Computed properties of Ca4Sn3As5 (Cm)

Ca4Sn3As5 was modelled from CaSb2 (P21/m) by replacing Sb by Sn, then replacing 62.5% of the Sn by As in an ordered pattern.

How was it computed?
The geometry is from r2SCAN (500 eV cutoff) under symmetry constraints. Values from the hybrid HSE06 and PBEsol follow a separate relaxation.

Computing times, on virtual CPUs of a shared AMD EPYC server
Method | k-points | One run
r2SCAN | 5×5×4 | 2.5 min on 1 CPU
PBEsol | 5×5×4 | 1.9 min on 1 CPU
r2SCAN+SOC | 5×5×4 | 2.9 min on 8 CPUs
HSE06 | 5×5×4 | 2.8 min on 6 CPUs
One run is the wall time to compute the 12-atom cell from scratch, at fixed geometry with those k-points, plus any analysis of its bands, orbitals and charges, which differs between methods.

HSE06 tends to make a metal's bands too wide and its moments too large, so a GGA is often nearer to measurement. The density of states is a broadened average over interpolated bands, and can be 20% or more from the value at the Fermi level itself.

Where are the atoms?
The crystal is monoclinic (Cm). Its primitive cell in POSCAR format:
Ca4Sn3As5
1.0
4.5151 4.0586 0.069
4.5151 -4.0586 0.069
-2.6608 0 -8.2466
Ca Sn As
4 3 5
Direct
0.3165 0.5665 0.7935
0.8045 0.0545 0.7932
0.1895 0.9453 0.2036
0.6953 0.4395 0.2036
0.1746 0.4246 0.141
0.4664 0.7164 0.5062
0.976 0.226 0.5242
0.6597 0.9097 0.0931
0.3482 0.0923 0.8982
0.8423 0.5982 0.8982
0.0097 0.7675 0.4726
0.5175 0.2597 0.4726

What does the calculation predict?
Formation energy (eV/atom): r2SCAN gives −0.691, HSE06 gives −0.623, PBEsol gives −0.649
Volume per atom (Å³): r2SCAN gives 25.06, HSE06 gives 24.99, PBEsol gives 23.65
Bulk modulus (GPa): PBEsol gives 44
Density of states within 0.4 eV of E_F (states/eV per atom): r2SCAN gives 0.34, HSE06 gives 0.28, PBEsol gives 0.36

It has no band gap in r2SCAN, and the states at the Fermi level are mainly Sn p and As p. It has none in HSE06 either. The machine-learned potential SevenNet-l3i5 has no result, as it relaxes the crystal to another structure.

What is known of its stability?
At 0 K, r2SCAN finds no imaginary vibration at the zone centre. Its r2SCAN energy of mixing from CaSn2 and CaAs2 in the Cmcm structure is +15 meV/atom.